Relaxed structures: HfN

In HfN, every Hf atom was replaced by Zr, Nb or In. Each began in the structure of HfN, and the atoms and the lattice relaxed within its symmetry.

InN (Fm-3m), held on the lattice of HfN, relaxed in PBEsol (GPAW):
{"group": "Fm-3m", "cell": {"a": 4.507}, "sites": [["In", "4a", 0, 0, 0], ["N", "4b", 0, 0, 0.5]]}
